Relaxed structures: WRuO4

Films of WRuO4 with (100) faces were cut to different thicknesses. Each has the bulk's composition, and bare surfaces. Indices refer to the conventional cell of the ordered crystal (Cmmm). On the tetragonal axes of the simpler crystal in which Ru and W aren't told apart, (100) is of the type {110}. The in-plane lattice was held at the bulk's, and all atoms relaxed.

WRuO4 (Cmmm), relaxed in PBEsol (GPAW):
{"group": "Cmmm", "cell": {"a": 6.754, "b": 6.829, "c": 2.782}, "sites": [["O", "4h", 0.2153, 0, 0.5], ["O", "4i", 0, 0.2912, 0], ["Ru", "2a", 0, 0, 0], ["W", "2c", 0, 0.5, 0.5]]}

The (100) surface of WRuO4 (Cmmm), 6.8 Å film, relaxed in PBEsol (GPAW):
12
Lattice="2.7811 0 0 0 6.8295 0 0 0 19.2932" pbc="T T F"
O 1.391 3.415 6.317
Ru 0 3.415 7.584
O 0 1.345 7.742
O 0 5.484 7.742
W 1.391 0 8.246
O 1.391 3.415 9.269
O 1.391 0 10.024
W 1.391 3.415 11.047
O 0 2.07 11.551
O 0 4.76 11.551
Ru 0 0 11.709
O 1.391 0 12.976

The (100) surface of WRuO4 (Cmmm), 10.1 Å film, relaxed in PBEsol (GPAW):
18
Lattice="2.7811 0 0 0 6.8295 0 0 0 22.6758" pbc="T T F"
O 1.391 3.415 6.472
O 0 1.349 7.675
O 0 5.481 7.675
Ru 0 3.415 7.768
W 1.391 0 8.112
O 1.391 3.415 9.401
O 1.391 0 9.9
Ru 0 0 11.338
O 0 1.988 11.338
W 1.391 3.415 11.338
O 0 4.841 11.338
O 1.391 0 12.776
O 1.391 3.415 13.274
W 1.391 0 14.564
Ru 0 3.415 14.908
O 0 1.349 15.001
O 0 5.481 15.001
O 1.391 3.415 16.203

The (100) surface of WRuO4 (Cmmm), 13.5 Å film, relaxed in PBEsol (GPAW):
24
Lattice="2.7811 0 0 0 6.8295 0 0 0 26.0584" pbc="T T F"
O 1.391 3.415 6.351
Ru 0 3.415 7.62
O 0 1.345 7.695
O 0 5.484 7.695
W 1.391 0 8.179
O 1.391 3.415 9.289
O 1.391 0 9.958
W 1.391 3.415 11.129
O 0 1.993 11.337
O 0 4.836 11.337
Ru 0 0 11.537
O 1.391 0 12.885
O 1.391 3.415 13.173
Ru 0 3.415 14.521
O 0 1.422 14.721
O 0 5.408 14.721
W 1.391 0 14.929
O 1.391 3.415 16.1
O 1.391 0 16.77
W 1.391 3.415 17.88
Ru 0 0 18.439
O 0 2.07 18.363
O 0 4.76 18.363
O 1.391 0 19.707
